Relaxed structures: VPd7

In VPd7, every Pd atom was replaced by Ni or Au. Each began in the structure of VPd7, and the atoms and the lattice relaxed within its symmetry.

VNi7 (I4/mmm), relaxed in r2SCAN (VASP):
{"group": "I4/mmm", "cell": {"a": 3.506, "c": 13.857}, "sites": [["Ni", "2b", 0, 0, 0.5], ["Ni", "4e", 0, 0, 0.2518], ["Ni", "8g", 0, 0.5, 0.1239], ["V", "2a", 0, 0, 0]]}

VAu7 (I4/mmm), spin-polarized, relaxed in r2SCAN (VASP):
{"group": "I4/mmm", "cell": {"a": 4.134, "c": 16.175}, "sites": [["Au", "2b", 0, 0, 0.5], ["Au", "4e", 0, 0, 0.2509], ["Au", "8g", 0, 0.5, 0.1212], ["V", "2a", 0, 0, 0]]}

VAu7 (I4/mmm), held on the lattice of VPd7, spin-polarized, relaxed in PBEsol (VASP):
{"group": "I4/mmm", "cell": {"a": 3.869, "c": 15.249}, "sites": [["Au", "2b", 0, 0, 0.5], ["Au", "4e", 0, 0, 0.251], ["Au", "8g", 0, 0.5, 0.1213], ["V", "2a", 0, 0, 0]]}

VAu7 (I4/mmm), held on the lattice of VPd7, spin-polarized, relaxed in r2SCAN (VASP):
{"group": "I4/mmm", "cell": {"a": 3.911, "c": 15.345}, "sites": [["Au", "2b", 0, 0, 0.5], ["Au", "4e", 0, 0, 0.2509], ["Au", "8g", 0, 0.5, 0.1214], ["V", "2a", 0, 0, 0]]}
